Relaxed structures: ScPO4

In ScPO4, one Sc atom in 4 was replaced by Zn or Pb. All runs used one cell of 24 atoms, in which the atoms and the lattice relaxed.

Zn substituting for Sc in ScPO4 (I-4), 1 in 4, spin-polarized, relaxed in PBE:
{"group": "I-4", "cell": {"a": 7.832, "c": 15.948}, "sites": [["O", "8g", 0.096, 0.1803, 0.9321], ["O", "8g", 0.0983, 0.677, 0.1764], ["O", "8g", 0.1126, 0.176, 0.4315], ["O", "8g", 0.1171, 0.6726, 0.6819], ["P", "8g", 0.2428, 0.7558, 0.1226], ["Sc", "2b", 0, 0, 0.5], ["Sc", "2c", 0, 0.5, 0.25], ["Sc", "2d", 0, 0.5, 0.75], ["Zn", "2a", 0, 0, 0]]}

Pb substituting for Sc in ScPO4 (I-4), 1 in 4, spin-polarized, relaxed in PBE:
{"group": "I-4", "cell": {"a": 7.782, "c": 16.403}, "sites": [["O", "8g", 0.0792, 0.2106, 0.9123], ["O", "8g", 0.0852, 0.7007, 0.6879], ["O", "8g", 0.1143, 0.6716, 0.1797], ["O", "8g", 0.1161, 0.1735, 0.4327], ["P", "8g", 0.2356, 0.7495, 0.6302], ["Pb", "2a", 0, 0, 0], ["Sc", "2b", 0, 0, 0.5], ["Sc", "2c", 0, 0.5, 0.25], ["Sc", "2d", 0, 0.5, 0.75]]}
